Crystal record: Hf2Zr4C3N3 (Cm)

Hf2Zr4C3N3 was modelled from Hf2Ti4C3N3 (Cm; itself made from TiN by substitution) by replacing Ti by Zr.

The geometry is from r2SCAN (our DFT code, 500 eV cutoff) under symmetry constraints. Values from PBEsol (our DFT code) and the machine-learned potential MACE-MPA-0 follow a separate relaxation.

Computing times, on virtual CPUs of a shared Intel Xeon (Granite Rapids) server
Method | k-points | One run
r2SCAN (our DFT code) | 10×6×10 | 2 min on 8 CPUs
r2SCAN (VASP) | 10×6×10 | not given
PBEsol (our DFT code) | 10×6×10 | 74 s on 8 CPUs
MACE-MPA-0 | n/a | under 1 s on 1 CPU
One run is the wall time to compute the 12-atom cell from scratch, at fixed geometry with those k-points, plus any analysis of its bands, orbitals and charges, which differs between methods.

The formation energy's elemental references include diamond-cubic C. The density of states is a broadened average over interpolated bands, and can be 20% or more from the value at the Fermi level itself.

The crystal is monoclinic (Cm). Its primitive cell in fractional coordinates:
a, b, c = 3.275, 5.663, 8.66 Å; α, β, γ = 109.1°, 100.9°, 90°
C 0.0844 0.7484 0.1689
C 0.2479 0.2478 0.4959
C 0.4177 0.7534 0.8353
N 0.5872 0.2567 0.1744
N 0.7472 0.7467 0.4944
N 0.9155 0.2469 0.8311
Zr 0.9994 0.9973 0.9989
Zr 0.5002 0.5024 0.0004
Zr 0.3334 0.9999 0.6668
Zr 0.8332 0.4992 0.6663
Hf 0.6667 0.0002 0.3335
Hf 0.1671 0.5011 0.3341

At 0 K, MACE-MPA-0 finds no imaginary vibration in a supercell of 24 atoms.

Method | Formation energy (eV/atom) | Volume per atom (Å³) | Bulk modulus (GPa) | Density of states within 0.4 eV of E_F (states/eV per atom)
r2SCAN | −1.570 | 12.39 | n/a | 0.24
PBEsol | −1.487 | 12.12 | n/a | 0.25
MACE-MPA-0 | −1.421 | 12.38 | 268 | n/a

It has no band gap in r2SCAN, and the states at the Fermi level are mainly Zr d and Hf d.